Relaxed structures: V6CoPd

In V6CoPd, every Co atom was replaced by Ni or Pt. Each began in the structure of V6CoPd, and the atoms and the lattice relaxed within its symmetry.

V6CoPd (Pm-3), relaxed in OFR2 (VASP):
{"group": "Pm-3", "cell": {"a": 4.683}, "sites": [["Co", "1b", 0.5, 0.5, 0.5], ["Pd", "1a", 0, 0, 0], ["V", "6g", 0, 0.2561, 0.5]]}

V6NiPd (Pm-3), relaxed in PBEsol (VASP):
{"group": "Pm-3", "cell": {"a": 4.684}, "sites": [["Ni", "1b", 0.5, 0.5, 0.5], ["Pd", "1a", 0, 0, 0], ["V", "6g", 0, 0.2556, 0.5]]}

V6NiPd (Pm-3), relaxed in OFR2 (VASP):
{"group": "Pm-3", "cell": {"a": 4.694}, "sites": [["Ni", "1b", 0.5, 0.5, 0.5], ["Pd", "1a", 0, 0, 0], ["V", "6g", 0, 0.255, 0.5]]}

V6PdPt (Pm-3), relaxed in r2SCAN (VASP):
{"group": "Pm-3", "cell": {"a": 4.787}, "sites": [["Pd", "1a", 0, 0, 0], ["Pt", "1b", 0.5, 0.5, 0.5], ["V", "6g", 0, 0.2506, 0.5]]}

V6PdPt (Pm-3), relaxed in OFR2 (VASP):
{"group": "Pm-3", "cell": {"a": 4.763}, "sites": [["Pd", "1a", 0, 0, 0], ["Pt", "1b", 0.5, 0.5, 0.5], ["V", "6g", 0, 0.2505, 0.5]]}
